Relaxed structures from a DFT study of P on Si's site in Si2CN4 (Aea2)

They can include metastable forms and reference structures, such as a clean host or a free molecule. Learned potentials proposed many of the starting structures, and made any amorphous part.

A periodic cell (C12N48PSi23, charge +1), relaxed in r2SCAN:
84
Lattice="10.9346 0 0 5.4673 -6.963 -7.2743 5.4673 6.963 -7.2743" pbc="T T T"
C 10.944 0.094 -14.367
C 16.42 -0.017 -14.3
N 13.843 -1.213 -11.852
C 13.68 -0.023 -11.924
C 19.135 0.007 -11.877
N 13.514 1.172 -11.947
N 18.998 1.205 -11.87
N 19.281 -1.188 -11.827
Si 7.679 -4.159 -9.682
Si 13.132 -4.156 -9.703
Si 10.404 -2.826 -9.696
Si 15.851 -2.798 -9.699
Si 11.47 2.8 -9.684
Si 16.929 2.821 -9.698
Si 8.745 4.143 -9.705
Si 14.184 4.141 -9.705
C 16.41 -0.001 -9.453
N 10.776 -1.209 -9.404
N 16.283 -1.203 -9.415
C 10.934 -0.015 -9.443
N 11.092 1.179 -9.418
N 16.54 1.195 -9.428
N 11.614 -3.809 -8.954
N 7.517 3.179 -8.961
N 10.256 3.785 -8.955
N 15.716 3.815 -8.962
N 17.077 -3.778 -8.866
N 8.876 -3.171 -8.95
N 14.346 -3.166 -8.949
N 12.992 3.15 -8.948
Si 11.452 -4.161 -7.277
P 6.011 -4.12 -7.269
Si 8.72 -2.795 -7.288
Si 14.187 -2.817 -7.281
Si 7.667 2.835 -7.279
Si 13.155 2.818 -7.268
Si 10.423 4.128 -7.274
Si 15.864 4.192 -7.29
N 16.205 5.88 -7.094
N 11.107 -5.784 -6.986
N 5.67 -5.664 -7.016
N 8.302 -1.199 -6.981
N 13.942 -1.187 -6.959
C 8.146 0 -7.028
C 13.745 0.006 -7.008
N 7.975 1.19 -7.013
N 13.562 1.196 -6.994
N 10.797 5.751 -7.002
N 15.76 -3.226 -6.563
N 7.452 -3.795 -6.549
N 12.973 -3.777 -6.532
N 10.213 -3.198 -6.53
N 6.157 3.25 -6.531
N 11.635 3.151 -6.517
N 8.906 3.77 -6.521
N 14.362 3.819 -6.52
Si 13.14 -4.138 -4.855
Si 10.4 -2.833 -4.857
Si 5.989 2.826 -4.865
Si 7.664 -4.172 -4.837
Si 4.962 -2.831 -4.844
Si 11.465 2.796 -4.843
Si 8.733 4.119 -4.845
Si 14.187 4.154 -4.833
N 5.367 -1.212 -4.669
C 5.487 -0.009 -4.684
N 5.61 1.189 -4.652
N 10.756 -1.208 -4.605
C 10.925 -0.015 -4.614
N 11.093 1.178 -4.559
N 6.153 -3.821 -4.097
N 11.624 -3.792 -4.102
N 3.433 -3.16 -4.119
N 8.879 -3.188 -4.113
N 7.504 3.159 -4.104
N 12.97 3.171 -4.073
N 4.774 3.786 -4.098
N 10.251 3.768 -4.086
N 2.906 -1.191 -2.172
N 8.329 -1.201 -2.176
C 2.719 -0.003 -2.174
C 8.195 -0.004 -2.196
N 2.521 1.187 -2.105
N 8.067 1.194 -2.148

A periodic cell (C12N48PSi23, charge -1), relaxed in r2SCAN:
84
Lattice="10.9346 0 0 5.4673 -6.963 -7.2743 5.4673 6.963 -7.2743" pbc="T T T"
C 16.395 0.037 -14.319
N 19.262 -1.145 -11.876
C 19.133 0.055 -11.917
N 19.003 1.252 -11.902
N 13.958 -1.133 -11.813
C 13.635 0.032 -11.832
N 13.316 1.195 -11.787
Si 7.755 -4.221 -9.764
Si 13.15 -4.097 -9.654
Si 10.386 -2.767 -9.688
Si 16.897 2.722 -9.692
Si 11.394 2.9 -9.72
Si 14.174 4.152 -9.712
Si 15.936 -2.946 -9.601
Si 8.645 4.145 -9.634
C 16.501 -0.131 -9.454
C 10.864 0.067 -9.476
N 16.567 1.078 -9.455
N 16.453 -1.336 -9.413
N 10.637 -1.117 -9.449
N 11.079 1.253 -9.449
N 8.88 -3.198 -8.951
N 12.905 3.273 -8.952
N 15.664 3.684 -8.95
N 17.165 -4.025 -8.947
N 11.626 -3.704 -8.93
N 14.399 -3.197 -8.885
N 7.459 3.117 -8.903
N 10.173 3.806 -8.906
N 6.64 -6.221 -7.498
N 13.298 -1.106 -7.461
P 6.043 -4.599 -7.327
Si 11.471 -4.089 -7.258
Si 8.669 -2.87 -7.279
C 13.398 0.078 -7.257
Si 13.094 2.88 -7.282
Si 15.865 4.078 -7.282
C 6.007 6.688 -7.287
Si 14.145 -2.605 -7.246
Si 7.656 2.774 -7.223
Si 10.352 4.18 -7.245
N 11.158 -5.743 -7.037
N 8.275 -1.248 -6.975
C 8.182 -0.046 -7.002
N 8.106 1.161 -6.969
N 13.484 1.267 -7.025
N 5.378 5.689 -7.021
N 10.705 5.814 -6.997
N 7.462 -3.894 -6.578
N 12.956 -3.675 -6.497
N 10.193 -3.193 -6.519
N 6.126 3.103 -6.494
N 11.588 3.229 -6.508
N 8.851 3.796 -6.475
N 14.335 3.83 -6.534
N 15.551 -2.438 -6.42
Si 7.539 -4.126 -4.861
Si 14.189 4.199 -4.861
Si 13.12 -4.079 -4.841
Si 10.352 -2.849 -4.843
Si 4.82 -2.585 -4.803
Si 5.995 2.845 -4.799
Si 11.467 2.812 -4.843
Si 8.754 4.172 -4.79
N 10.736 -1.218 -4.579
C 10.953 -0.031 -4.631
N 11.176 1.155 -4.629
N 5.679 1.235 -4.483
C 5.436 0.071 -4.287
N 11.567 -3.83 -4.087
N 6.05 -3.682 -4.121
N 8.815 -3.186 -4.12
N 12.98 3.217 -4.122
N 7.502 3.254 -4.053
N 4.768 3.841 -4.096
N 3.338 -3.116 -4.023
N 5.208 -1.086 -4.021
N 10.245 3.715 -4.033
N 2.886 1.158 -2.488
C 2.815 -0.028 -2.264
N 8.49 -1.152 -2.171
C 8.229 0.027 -2.199
N 7.981 1.207 -2.176
N 2.748 -1.209 -2.01

A periodic cell (C12N48PSi23, atomic moments summing to 0.6 μB), relaxed in r2SCAN:
84
Lattice="10.9346 0 0 5.4673 -6.963 -7.2743 5.4673 6.963 -7.2743" pbc="T T T"
C 16.408 -0.011 -14.313
C 10.968 -0.003 -13.91
N 13.754 -1.222 -11.902
N 19.305 -1.194 -11.852
C 13.693 -0.018 -11.898
C 19.121 -0.002 -11.893
N 18.926 1.189 -11.872
N 13.643 1.187 -11.829
Si 13.163 -4.154 -9.709
Si 7.65 -4.119 -9.7
Si 10.426 -2.834 -9.715
Si 15.87 -2.738 -9.712
Si 11.48 2.802 -9.695
Si 16.931 2.897 -9.708
Si 8.761 4.17 -9.726
Si 14.178 4.152 -9.719
N 16.117 -1.082 -9.519
C 10.938 -0.011 -9.463
C 16.337 0.1 -9.489
N 10.796 -1.209 -9.442
N 11.075 1.186 -9.419
N 16.538 1.287 -9.4
N 11.64 -3.805 -8.968
N 8.915 -3.208 -8.974
N 14.364 -3.156 -8.967
N 13.004 3.137 -8.953
N 7.524 3.229 -8.969
N 10.269 3.8 -8.965
N 15.716 3.882 -8.968
N 17.139 -3.592 -8.921
P 5.973 -4.29 -7.273
Si 11.464 -4.151 -7.292
Si 8.693 -2.846 -7.312
Si 14.23 -2.845 -7.288
Si 7.677 2.816 -7.304
Si 13.156 2.795 -7.274
Si 10.416 4.133 -7.281
Si 15.876 4.192 -7.272
C 8.157 -0.029 -7.094
N 8.026 1.17 -7.094
N 11.116 -5.781 -7.027
N 8.28 -1.231 -7.04
N 13.982 -1.207 -6.953
C 13.739 -0.024 -7.012
N 13.501 1.158 -7.006
N 5.272 5.817 -6.979
N 10.761 5.761 -6.989
N 7.463 -3.859 -6.562
N 15.76 -3.272 -6.552
N 6.164 3.185 -6.551
N 12.98 -3.776 -6.54
N 10.212 -3.202 -6.55
N 11.634 3.161 -6.537
N 8.905 3.754 -6.535
N 14.362 3.783 -6.532
N 5.722 -5.806 -6.324
Si 7.679 -4.193 -4.854
Si 13.139 -4.135 -4.861
Si 4.98 -2.866 -4.868
Si 10.389 -2.811 -4.882
Si 6.003 2.8 -4.877
Si 11.462 2.827 -4.856
Si 8.729 4.125 -4.864
Si 14.205 4.14 -4.856
N 5.374 -1.234 -4.688
N 10.729 -1.171 -4.674
C 5.501 -0.034 -4.686
C 10.895 0.022 -4.646
N 5.627 1.166 -4.631
N 11.055 1.215 -4.561
N 6.182 -3.816 -4.091
N 11.629 -3.743 -4.117
N 3.451 -3.184 -4.126
N 8.88 -3.168 -4.129
N 7.524 3.135 -4.117
N 12.985 3.163 -4.109
N 4.793 3.776 -4.116
N 10.258 3.822 -4.112
N 8.231 -1.208 -2.206
N 2.965 -1.146 -2.25
C 2.688 0.026 -2.2
C 8.173 -0.005 -2.199
N 2.395 1.194 -2.089
N 8.105 1.199 -2.13

A periodic cell (C12N48PSi23, charge -1), relaxed in r2SCAN:
84
Lattice="10.9346 0 0 5.4673 -6.963 -7.2743 5.4673 6.963 -7.2743" pbc="T T T"
C 16.409 -0.038 -14.303
C 11.579 -0.009 -13.782
C 12.825 -0.093 -12.695
N 13.222 -1.302 -12.398
N 13.329 1.019 -12.198
N 18.958 1.212 -11.855
N 19.318 -1.17 -11.755
C 19.142 0.02 -11.843
Si 7.644 -4.15 -9.691
Si 13.147 -4.175 -9.716
Si 10.416 -2.861 -9.706
Si 15.84 -2.769 -9.702
Si 11.503 2.773 -9.695
Si 16.913 2.887 -9.692
Si 8.768 4.135 -9.715
Si 14.201 4.116 -9.728
C 10.984 -0.049 -9.455
C 16.372 0.049 -9.457
N 16.5 1.248 -9.47
N 10.829 -1.246 -9.432
N 16.256 -1.156 -9.375
N 11.129 1.147 -9.403
N 11.618 -3.848 -8.952
N 8.881 -3.189 -8.963
N 14.334 -3.155 -8.955
N 7.519 3.2 -8.974
N 10.274 3.748 -8.966
N 17.059 -3.792 -8.877
N 13.013 3.145 -8.932
N 15.733 3.901 -8.936
Si 11.476 -4.185 -7.272
Si 8.742 -2.802 -7.297
Si 14.222 -2.83 -7.279
Si 7.648 2.818 -7.295
Si 10.408 4.094 -7.283
P 6.033 -4.245 -7.245
Si 13.193 2.845 -7.245
Si 15.944 4.342 -7.225
C 8.209 -0.001 -7.091
N 7.921 1.162 -7.107
N 11.161 -5.815 -6.976
N 5.78 -5.738 -6.961
N 8.503 -1.168 -7.023
N 13.959 -1.183 -6.96
C 13.771 0.014 -6.986
N 10.735 5.739 -7.033
N 13.592 1.208 -6.948
N 5.462 5.902 -6.901
N 7.454 -3.687 -6.572
N 15.764 -3.28 -6.564
N 6.135 3.157 -6.551
N 12.985 -3.764 -6.524
N 10.235 -3.23 -6.536
N 11.651 3.17 -6.516
N 8.927 3.674 -6.546
N 14.372 3.885 -6.516
Si 7.647 -4.322 -4.916
Si 4.996 -2.869 -4.865
Si 10.361 -2.84 -4.861
Si 5.994 2.805 -4.875
Si 8.577 4.262 -4.933
Si 13.14 -4.121 -4.846
Si 11.392 2.864 -4.839
Si 14.187 4.168 -4.829
N 5.394 -1.237 -4.717
C 5.508 -0.035 -4.683
N 10.637 -1.169 -4.638
C 10.823 0.026 -4.625
N 5.623 1.162 -4.601
N 11.002 1.224 -4.565
N 6.176 -3.832 -4.09
N 11.637 -3.721 -4.1
N 8.882 -3.33 -4.115
N 3.456 -3.17 -4.128
N 7.504 3.14 -4.102
N 12.924 3.211 -4.079
N 4.757 3.737 -4.095
N 10.181 3.897 -4.119
N 8.248 -1.225 -2.332
N 2.979 -1.184 -2.196
C 2.747 -0.003 -2.211
C 8.186 -0.024 -2.25
N 2.53 1.183 -2.182
N 8.101 1.177 -2.133

A periodic cell (C12N48PSi23, charge -1), relaxed in r2SCAN:
84
Lattice="10.9346 0 0 5.4673 -6.963 -7.2743 5.4673 6.963 -7.2743" pbc="T T T"
C 16.409 0.011 -14.356
C 10.864 -0.293 -13.42
N 10.964 0.537 -12.572
N 13.793 -1.17 -11.906
N 19.252 -1.208 -11.871
C 13.738 0.035 -11.924
C 19.081 -0.013 -11.9
N 13.757 1.243 -11.869
N 18.827 1.165 -11.858
Si 8.774 4.175 -9.761
Si 7.663 -4.11 -9.723
Si 13.162 -4.13 -9.736
Si 10.424 -2.804 -9.744
Si 15.883 -2.736 -9.723
Si 11.495 2.817 -9.726
Si 16.94 2.909 -9.728
Si 14.199 4.171 -9.739
N 10.78 -1.178 -9.483
N 16.135 -1.084 -9.5
C 10.946 0.016 -9.501
C 16.365 0.099 -9.497
N 11.108 1.207 -9.401
N 16.583 1.282 -9.431
N 11.646 -3.764 -8.987
N 8.917 -3.183 -8.989
N 14.377 -3.158 -8.984
N 13.014 3.162 -8.977
N 7.534 3.252 -8.992
N 10.277 3.807 -8.988
N 15.72 3.865 -8.989
N 17.139 -3.617 -8.94
P 5.982 -4.346 -7.352
Si 11.476 -4.129 -7.314
Si 8.714 -2.814 -7.319
Si 14.246 -2.84 -7.3
Si 13.162 2.81 -7.299
Si 7.674 2.854 -7.321
Si 10.424 4.151 -7.308
Si 15.889 4.256 -7.299
N 11.089 -5.756 -7.08
N 8.339 -1.182 -7.075
C 8.196 0.016 -7.118
N 8.054 1.214 -7.107
N 16.223 5.855 -7.114
N 13.909 -1.208 -6.999
C 13.701 -0.019 -7.044
N 13.488 1.168 -7.027
N 10.789 5.779 -7.029
N 7.476 -3.787 -6.584
N 12.999 -3.789 -6.56
N 10.242 -3.17 -6.569
N 15.785 -3.218 -6.596
N 6.162 3.19 -6.573
N 11.637 3.182 -6.554
N 8.91 3.793 -6.556
N 14.373 3.766 -6.552
Si 7.696 -4.163 -4.898
Si 13.143 -4.153 -4.878
Si 4.991 -2.86 -4.914
Si 10.401 -2.786 -4.896
Si 6.013 2.82 -4.904
Si 11.467 2.852 -4.872
Si 14.21 4.148 -4.889
Si 8.737 4.176 -4.885
N 5.333 -1.209 -4.698
N 10.769 -1.148 -4.695
C 5.497 -0.015 -4.692
C 10.906 0.047 -4.664
N 5.657 1.183 -4.633
N 11.036 1.244 -4.582
N 3.469 -3.211 -4.153
N 8.888 -3.129 -4.153
N 6.213 -3.764 -4.111
N 11.64 -3.715 -4.135
N 7.532 3.182 -4.14
N 12.993 3.169 -4.131
N 4.793 3.78 -4.138
N 10.265 3.85 -4.129
N 2.989 -1.138 -2.303
N 8.249 -1.188 -2.224
C 2.716 0.034 -2.239
C 8.175 0.014 -2.223
N 8.074 1.215 -2.175
N 2.452 1.209 -2.134

A periodic cell (C24N96PSi47, charge +1), relaxed in r2SCAN:
168
Lattice="0 -13.9259 0 0 0 -14.5487 10.9346 -6.963 -7.2743" pbc="T T T"
N 10.745 -8.046 -21.649
N 10.304 -17.142 -21.113
Si 7.684 -18.058 -19.406
Si 10.434 -16.737 -19.397
Si 8.728 -9.769 -19.394
N 10.838 -15.119 -19.22
C 8.225 -6.946 -19.162
N 8.378 -8.141 -19.123
N 8.085 -5.749 -19.145
N 8.912 -17.083 -18.675
N 7.509 -10.739 -18.655
N 10.243 -10.137 -18.651
Si 8.747 -16.735 -16.985
Si 7.662 -11.103 -16.978
Si 4.936 -9.773 -16.981
Si 10.401 -9.789 -16.971
Si 6.016 -4.142 -16.985
C 8.204 -13.92 -16.755
N 8.377 -15.112 -16.732
N 8.032 -12.728 -16.72
N 5.293 -8.151 -16.697
N 10.777 -8.165 -16.71
C 5.47 -6.959 -16.74
C 10.933 -6.972 -16.74
N 5.644 -5.767 -16.72
N 7.531 -17.707 -16.238
N 10.258 -17.1 -16.233
N 6.143 -10.747 -16.229
N 3.412 -10.133 -16.228
N 8.882 -10.142 -16.229
N 4.793 -3.18 -16.234
Si 7.689 -18.071 -14.559
Si 4.953 -16.751 -14.557
Si 10.416 -16.746 -14.552
P 0.545 -11.079 -14.551
Si 5.984 -11.112 -14.556
Si 8.726 -9.784 -14.553
Si 3.257 -9.747 -14.567
Si 2.199 -4.119 -14.558
C 0.012 -13.83 -14.367
N 5.311 -15.125 -14.287
N 10.797 -15.127 -14.283
C 5.463 -13.93 -14.318
N 5.609 -12.733 -14.288
N 0.204 -12.625 -14.283
N 2.837 -8.15 -14.268
N 8.362 -8.159 -14.284
C 2.677 -6.952 -14.306
C 8.212 -6.963 -14.321
N 2.501 -5.762 -14.283
N 8.063 -5.768 -14.298
N 6.172 -17.716 -13.81
N 8.904 -17.104 -13.799
N 1.983 -10.74 -13.831
N 7.494 -10.74 -13.805
N 4.741 -10.158 -13.803
N 10.242 -10.151 -13.808
N 0.697 -3.696 -13.804
N 3.439 -3.191 -13.807
Si 8.742 -16.746 -12.125
Si 2.197 -11.128 -12.12
Si 7.661 -11.113 -12.133
Si 4.929 -9.789 -12.127
Si 10.399 -9.789 -12.135
Si 6.012 -4.153 -12.135
Si 0.531 -4.117 -12.138
Si 3.28 -2.838 -12.13
N 2.58 -12.748 -11.95
C 0.026 -6.954 -11.965
N 2.9 -15.134 -11.878
C 2.743 -13.944 -11.935
C 8.209 -13.93 -11.89
N 8.039 -12.737 -11.874
N 5.296 -8.164 -11.877
N 10.769 -8.164 -11.862
C 5.469 -6.971 -11.903
C 10.929 -6.971 -11.884
N 0.155 -5.757 -11.942
N 5.64 -5.779 -11.871
N 8.383 -15.123 -11.843
N 7.526 -17.718 -11.38
N 10.259 -17.111 -11.357
N 0.689 -10.766 -11.381
N 6.145 -10.759 -11.379
N 3.406 -10.15 -11.39
N 8.883 -10.147 -11.384
N 2.047 -3.789 -11.384
N 4.791 -3.191 -11.38
Si 7.676 -18.074 -9.707
Si 4.943 -16.754 -9.704
Si 10.395 -16.709 -9.698
Si 0.532 -11.119 -9.694
Si 5.997 -11.116 -9.699
Si 3.259 -9.789 -9.703
Si 8.724 -9.777 -9.714
Si 2.203 -4.151 -9.706
C 5.476 -13.936 -9.462
C 2.726 -6.972 -9.478
C 8.211 -6.957 -9.465
N 2.571 -5.778 -9.451
N 5.32 -15.131 -9.436
N 10.827 -15.114 -9.407
N 0.156 -12.739 -9.441
N 5.633 -12.741 -9.426
N 2.879 -8.168 -9.448
N 8.345 -8.154 -9.445
N 8.088 -5.757 -9.416
N 6.165 -17.721 -8.955
N 8.89 -17.084 -8.957
N 2.048 -10.763 -8.953
N 7.516 -10.749 -8.955
N 4.775 -10.147 -8.956
N 10.25 -10.108 -8.962
N 0.687 -3.795 -8.957
N 3.426 -3.189 -8.959
Si 8.737 -16.727 -7.291
Si 2.207 -11.121 -7.274
Si 7.678 -11.092 -7.278
Si 4.933 -9.786 -7.278
Si 10.396 -9.735 -7.294
Si 0.533 -4.15 -7.279
Si 6.014 -4.152 -7.28
Si 3.273 -2.829 -7.282
N 2.907 -15.13 -7.012
N 8.475 -15.099 -6.968
C 2.745 -13.936 -7.039
C 8.27 -13.907 -7.016
N 2.583 -12.742 -7.005
N 8.082 -12.718 -7.002
N 5.311 -8.162 -7.011
C 0.014 -6.969 -7.039
C 5.487 -6.97 -7.036
N 0.166 -5.774 -7.009
N 5.67 -5.779 -6.999
N 7.538 -17.696 -6.536
N 0.693 -10.759 -6.521
N 6.158 -10.753 -6.531
N 3.42 -10.15 -6.521
N 8.89 -10.095 -6.534
N 2.05 -3.79 -6.533
N 4.792 -3.188 -6.535
Si 4.944 -16.746 -4.861
Si 5.994 -11.108 -4.854
Si 2.204 -4.149 -4.858
Si 0.531 -11.123 -4.848
Si 3.255 -9.783 -4.846
N 5.313 -15.121 -4.596
C 5.47 -13.927 -4.62
N 0.155 -12.739 -4.562
N 5.626 -12.732 -4.582
N 2.867 -8.166 -4.576
C 2.72 -6.969 -4.611
N 2.571 -5.774 -4.582
N 6.172 -17.705 -4.112
N 2.035 -10.754 -4.072
N 4.772 -10.141 -4.103
N 0.688 -3.786 -4.107
N 3.43 -3.185 -4.111
Si 2.219 -11.127 -2.411
Si 0.532 -4.127 -2.432
Si 3.282 -2.826 -2.438
N 2.912 -15.121 -2.171
C 2.725 -13.935 -2.168
C 0.017 -6.948 -2.175
N 2.527 -12.744 -2.094
N 0.147 -5.753 -2.149
N 2.05 -3.776 -1.686
N 0.686 -10.734 -1.597

A periodic cell (C24N96PSi47, charge -1), relaxed in r2SCAN:
168
Lattice="0 -13.9259 0 0 0 -14.5487 10.9346 -6.963 -7.2743" pbc="T T T"
N 10.852 -8.239 -21.582
N 10.122 -16.39 -20.982
Si 7.681 -18.003 -19.371
Si 10.314 -16.512 -19.361
Si 8.737 -9.73 -19.411
N 8.354 -8.109 -19.15
C 8.207 -6.91 -19.17
N 8.053 -5.717 -19.127
C 10.897 -13.855 -18.84
N 7.522 -10.708 -18.662
N 10.248 -10.083 -18.65
N 6.14 -17.704 -18.615
N 8.838 -17.037 -18.567
N 10.687 -15.014 -18.576
Si 7.69 -11.096 -16.994
Si 4.945 -9.807 -16.985
Si 10.4 -9.729 -16.971
Si 8.684 -16.714 -16.907
Si 5.994 -4.162 -16.946
C 10.901 -20.829 -16.759
N 8.112 -12.714 -16.756
C 8.176 -13.917 -16.683
N 5.305 -8.183 -16.7
N 10.763 -8.102 -16.7
C 5.47 -6.989 -16.732
N 5.635 -5.796 -16.703
N 8.234 -15.114 -16.544
N 3.432 -10.191 -16.251
N 7.491 -17.728 -16.167
N 10.208 -17.07 -16.18
N 6.167 -10.774 -16.241
N 8.885 -10.111 -16.224
N 4.76 -3.221 -16.193
N 1.207 -13.205 -14.794
C 0.562 -14.215 -14.578
P 0.605 -11.581 -14.612
Si 5.996 -11.136 -14.567
Si 3.223 -9.858 -14.58
Si 7.665 -18.076 -14.495
Si 4.925 -16.779 -14.521
Si 10.386 -16.737 -14.513
Si 8.724 -9.787 -14.541
Si 2.206 -4.217 -14.521
N 5.294 -15.152 -14.263
C 5.47 -13.961 -14.316
N 5.654 -12.769 -14.31
N 2.84 -8.237 -14.276
C 2.722 -7.037 -14.296
C 8.201 -6.97 -14.269
N 2.623 -5.834 -14.255
N 10.773 -15.115 -14.227
N 8.355 -8.165 -14.249
N 8.049 -5.775 -14.225
N 2.018 -10.868 -13.864
N 6.146 -17.732 -13.752
N 7.505 -10.766 -13.807
N 4.757 -10.185 -13.829
N 10.236 -10.153 -13.788
N 0.683 -3.865 -13.786
N 3.407 -3.211 -13.78
N 8.885 -17.108 -13.739
Si 4.901 -9.814 -12.156
Si 2.087 -11.097 -12.15
Si 7.653 -11.13 -12.129
Si 10.401 -9.821 -12.106
Si 6.002 -4.165 -12.075
Si 0.527 -4.124 -12.093
Si 3.272 -2.798 -12.112
Si 8.76 -16.774 -12.049
N 2.958 -15.077 -11.895
C 2.668 -13.905 -11.874
N 8.037 -12.754 -11.865
N 5.281 -8.184 -11.896
C 5.459 -6.99 -11.884
N 8.437 -15.132 -11.776
C 8.234 -13.946 -11.848
N 2.375 -12.737 -11.791
N 10.808 -8.206 -11.829
N 5.639 -5.799 -11.815
N 0.182 -5.722 -11.757
N 6.13 -10.77 -11.393
N 0.607 -10.638 -11.407
N 3.376 -10.17 -11.421
N 8.873 -10.16 -11.377
N 2.039 -3.726 -11.352
N 7.516 -17.722 -11.322
N 10.265 -17.198 -11.309
N 4.776 -3.194 -11.348
Si 4.938 -16.75 -9.675
Si 5.985 -11.106 -9.709
Si 0.474 -11.031 -9.736
Si 3.24 -9.779 -9.744
Si 8.745 -9.801 -9.699
Si 2.192 -4.123 -9.688
Si 7.701 -18.066 -9.635
Si 10.482 -16.891 -9.604
N 5.226 -15.104 -9.456
C 5.45 -13.923 -9.463
N 0.106 -12.67 -9.481
N 2.941 -8.134 -9.492
C 2.724 -6.949 -9.498
N 5.662 -12.736 -9.417
N 8.475 -8.158 -9.424
C 8.245 -6.972 -9.439
N 2.516 -5.762 -9.446
N 8.017 -5.79 -9.402
N 2.001 -10.702 -8.974
N 7.489 -10.715 -8.958
N 4.751 -10.147 -8.978
N 6.176 -17.676 -8.91
N 8.948 -17.148 -8.884
N 10.238 -10.257 -8.95
N 0.68 -3.74 -8.941
N 3.428 -3.198 -8.921
N 7.84 -15.057 -7.445
Si 2.185 -11.087 -7.306
Si 7.666 -11.083 -7.28
Si 10.418 -9.855 -7.284
Si 4.925 -9.757 -7.307
Si 0.527 -4.133 -7.274
Si 3.264 -2.812 -7.255
Si 8.703 -16.553 -7.243
C 7.956 -13.876 -7.232
Si 6.027 -4.1 -7.23
C 2.731 -13.912 -7.073
N 2.58 -12.716 -7.078
N 5.298 -8.126 -7.068
C 5.479 -6.932 -7.056
N 2.882 -15.107 -7.015
N 8.061 -12.69 -6.987
C 0.003 -6.959 -7.022
N 0.172 -5.766 -7.028
N 5.659 -5.741 -6.99
N 3.413 -10.126 -6.556
N 7.524 -17.629 -6.485
N 0.68 -10.752 -6.524
N 6.147 -10.71 -6.539
N 8.889 -10.112 -6.534
N 2.034 -3.769 -6.51
N 4.768 -3.168 -6.49
Si 0.547 -11.139 -4.852
Si 6.016 -11.095 -4.868
Si 3.274 -9.784 -4.876
Si 4.92 -16.74 -4.812
Si 2.197 -4.155 -4.842
C 5.476 -13.919 -4.608
N 0.246 -12.788 -4.622
N 5.691 -12.732 -4.615
N 2.922 -8.159 -4.6
C 2.762 -6.966 -4.631
N 2.611 -5.772 -4.604
C 0.054 -0.051 -4.616
N 5.262 -15.105 -4.545
N 2.058 -10.741 -4.132
N 4.782 -10.151 -4.116
N 0.672 -3.854 -4.091
N 3.401 -3.189 -4.074
N 2.912 -12.792 -2.506
Si 2.296 -11.213 -2.498
Si 0.526 -4.263 -2.418
Si 3.24 -2.869 -2.39
C 2.877 -13.983 -2.317
C 0.12 -7.113 -2.179
N 0.193 -5.903 -2.182
N 2.856 -15.172 -2.1
N 0.066 -8.317 -2.139
N 0.777 -11.003 -1.685
N 2.035 -3.866 -1.657
